Relaxed structures: CsRbTlInO4

In CsRbTlInO4, every Tl atom was replaced by Al, Sc, Ga or Y. Each began in the structure of CsRbTlInO4, and the atoms and the lattice relaxed within its symmetry.

CsRbTlInO4 (P2/m), relaxed in r2SCAN+D3(BJ):
{"group": "P2/m", "cell": {"a": 5.946, "b": 3.438, "c": 6.825, "beta": 106.75}, "sites": [["Cs", "1a", 0, 0, 0], ["In", "1g", 0.5, 0, 0.5], ["O", "2m", 0.2395, 0, 0.6765], ["O", "2n", 0.2882, 0.5, 0.3293], ["Rb", "1e", 0.5, 0.5, 0], ["Tl", "1f", 0, 0.5, 0.5]]}

CsRbAlInO4 (P2/m), unstable to distortion according to a learned potential, relaxed in PBEsol:
{"group": "P2/m", "cell": {"a": 5.548, "b": 3.246, "c": 6.75, "beta": 106.71}, "sites": [["Al", "1f", 0, 0.5, 0.5], ["Cs", "1a", 0, 0, 0], ["In", "1g", 0.5, 0, 0.5], ["O", "2m", 0.2047, 0, 0.6621], ["O", "2n", 0.2475, 0.5, 0.3444], ["Rb", "1e", 0.5, 0.5, 0]]}

CsRbAlInO4 (P2/m), unstable to distortion according to a learned potential, relaxed in r2SCAN+D3(BJ):
{"group": "P2/m", "cell": {"a": 5.536, "b": 3.244, "c": 6.785, "beta": 106.71}, "sites": [["Al", "1f", 0, 0.5, 0.5], ["Cs", "1a", 0, 0, 0], ["In", "1g", 0.5, 0, 0.5], ["O", "2m", 0.2051, 0, 0.6609], ["O", "2n", 0.2472, 0.5, 0.3468], ["Rb", "1e", 0.5, 0.5, 0]]}

CsRbScInO4 (P2/m), relaxed in PBEsol:
{"group": "P2/m", "cell": {"a": 5.755, "b": 3.321, "c": 6.829, "beta": 106.98}, "sites": [["Cs", "1a", 0, 0, 0], ["In", "1g", 0.5, 0, 0.5], ["O", "2m", 0.2135, 0, 0.6681], ["O", "2n", 0.271, 0.5, 0.334], ["Rb", "1e", 0.5, 0.5, 0], ["Sc", "1f", 0, 0.5, 0.5]]}

CsRbScInO4 (P2/m), relaxed in r2SCAN+D3(BJ):
{"group": "P2/m", "cell": {"a": 5.754, "b": 3.327, "c": 6.864, "beta": 106.85}, "sites": [["Cs", "1a", 0, 0, 0], ["In", "1g", 0.5, 0, 0.5], ["O", "2m", 0.2151, 0, 0.6669], ["O", "2n", 0.2725, 0.5, 0.3357], ["Rb", "1e", 0.5, 0.5, 0], ["Sc", "1f", 0, 0.5, 0.5]]}

CsRbGaInO4 (P2/m), unstable to distortion according to a learned potential, relaxed in PBEsol:
{"group": "P2/m", "cell": {"a": 5.614, "b": 3.296, "c": 6.747, "beta": 106.55}, "sites": [["Cs", "1a", 0, 0, 0], ["Ga", "1f", 0, 0.5, 0.5], ["In", "1g", 0.5, 0, 0.5], ["O", "2m", 0.2123, 0, 0.6655], ["O", "2n", 0.2575, 0.5, 0.3396], ["Rb", "1e", 0.5, 0.5, 0]]}

CsRbGaInO4 (P2/m), unstable to distortion according to a learned potential, relaxed in r2SCAN+D3(BJ):
{"group": "P2/m", "cell": {"a": 5.599, "b": 3.293, "c": 6.784, "beta": 106.52}, "sites": [["Cs", "1a", 0, 0, 0], ["Ga", "1f", 0, 0.5, 0.5], ["In", "1g", 0.5, 0, 0.5], ["O", "2m", 0.2123, 0, 0.6642], ["O", "2n", 0.2572, 0.5, 0.342], ["Rb", "1e", 0.5, 0.5, 0]]}

CsRbYInO4 (P2/m), relaxed in PBEsol:
{"group": "P2/m", "cell": {"a": 5.906, "b": 3.435, "c": 6.894, "beta": 107.23}, "sites": [["Cs", "1a", 0, 0, 0], ["In", "1g", 0.5, 0, 0.5], ["O", "2m", 0.2277, 0, 0.6748], ["O", "2n", 0.2832, 0.5, 0.3291], ["Rb", "1e", 0.5, 0.5, 0], ["Y", "1f", 0, 0.5, 0.5]]}

CsRbYInO4 (P2/m), relaxed in r2SCAN+D3(BJ):
{"group": "P2/m", "cell": {"a": 5.912, "b": 3.441, "c": 6.926, "beta": 107.08}, "sites": [["Cs", "1a", 0, 0, 0], ["In", "1g", 0.5, 0, 0.5], ["O", "2m", 0.2296, 0, 0.6735], ["O", "2n", 0.2849, 0.5, 0.3308], ["Rb", "1e", 0.5, 0.5, 0], ["Y", "1f", 0, 0.5, 0.5]]}

CsRbScInO4 (P2/m), held on the lattice of CsRbTlInO4, relaxed in r2SCAN:
{"group": "P2/m", "cell": {"a": 5.967, "b": 3.45, "c": 6.853, "beta": 106.73}, "sites": [["Cs", "1a", 0, 0, 0], ["In", "1g", 0.5, 0, 0.5], ["O", "2m", 0.2123, 0, 0.6627], ["O", "2n", 0.2755, 0.5, 0.3403], ["Rb", "1e", 0.5, 0.5, 0], ["Sc", "1f", 0, 0.5, 0.5]]}

CsRbScInO4 (P2/m), held on the lattice of CsRbTlInO4, relaxed in PBEsol:
{"group": "P2/m", "cell": {"a": 5.957, "b": 3.441, "c": 6.785, "beta": 106.88}, "sites": [["Cs", "1a", 0, 0, 0], ["In", "1g", 0.5, 0, 0.5], ["O", "2m", 0.2107, 0, 0.6641], ["O", "2n", 0.274, 0.5, 0.3385], ["Rb", "1e", 0.5, 0.5, 0], ["Sc", "1f", 0, 0.5, 0.5]]}

CsRbScInO4 (P2/m), held on the lattice of CsRbTlInO4, relaxed in r2SCAN+D3(BJ):
{"group": "P2/m", "cell": {"a": 5.946, "b": 3.438, "c": 6.825, "beta": 106.75}, "sites": [["Cs", "1a", 0, 0, 0], ["In", "1g", 0.5, 0, 0.5], ["O", "2m", 0.2126, 0, 0.6633], ["O", "2n", 0.2753, 0.5, 0.3396], ["Rb", "1e", 0.5, 0.5, 0], ["Sc", "1f", 0, 0.5, 0.5]]}
